Monoclinic Ru2As3N from first principles

This crystal was modelled from Ru2As3P (Pm) by replacing P by N.

Structure relaxed by r2SCAN in the program VASP. Relaxed separately: the machine-learned potential PET-MAD-S 1.6.

Computing times, on virtual CPUs of a shared Intel Xeon server
Method | k-points | One run
r2SCAN (VASP) | 7×12×6 | not given
r2SCAN+rVV10 (VASP) | 7×12×6 | not given
MVS (VASP) | 7×12×6 | not given
HSE06 (VASP) | 6×12×6 | not given
PET-MAD-S 1.6 | n/a | under 1 s on 1 CPU
PBEsol+DMFT (w2dynamics) | 12×8×6 | 13 min on 8 CPUs
One run is the wall time to compute the 6-atom cell from scratch, at fixed geometry with those k-points, plus any analysis of its bands, orbitals and charges, which differs between methods. HSE06 (VASP) takes its exact exchange from every second k-point along each axis. DMFT's k-points and times are for primitive cells, which can have fewer atoms, and one run covers its bands and all the iterations of its loop.

Optical values are for the mean permittivity over polarisations, from direct transitions, broadened by 0.1 eV or more, and lack excitons, local fields and phonons. They have a k-mesh of their own (12×20×10), which can leave them a few per cent off. In tests on known crystals, the index and extinction at 193 nm were typically 0.1 off, and at times 0.6. The density of states is a broadened average over interpolated bands, and can be 20% or more from the value at the Fermi level itself.

The crystal is monoclinic (Pm). Its primitive cell in fractional coordinates:
a, b, c = 5.093, 2.935, 5.964 Å; α, β, γ = 90°, 92.6°, 90°
N 0.6814 0.5 0.8934
As 0.8447 0 0.3663
As 0.1856 0 0.6397
As 0.3753 0.5 0.1183
Ru 0.9703 0 0.9881
Ru 0.5276 0.5 0.5243

At 0 K, PET-MAD-S 1.6 finds no imaginary vibration in a supercell of 24 atoms.

Property | r2SCAN | PET-MAD-S 1.6
Formation energy (eV/atom) | −0.017 | 0.015
Volume per atom (Å³) | 14.84 | 14.76
Reflectance at 589 nm (%) | 47.4 | n/a
Refractive index at 589 nm | 4.78 | n/a
Extinction coefficient at 193 nm | 2.73 | n/a
Bulk modulus (GPa) | n/a | 174
Density of states at E_F (states/eV per atom) | 0.16 | n/a

It has no band gap in r2SCAN, and the states at the Fermi level are mainly Ru d and As p. Dynamical mean-field theory (PBEsol+DMFT in w2dynamics; U = 4.8 eV and J = 0.62 eV on Ru d; a static U of 2 eV on As p and 6 eV on N p) describes the paramagnet at 600 K. Such results depend on U and J, and some true Mott insulators stay metals. The paramagnet is a Fermi liquid. It has a mass enhancement of 1.1 and no large unscreened d moment.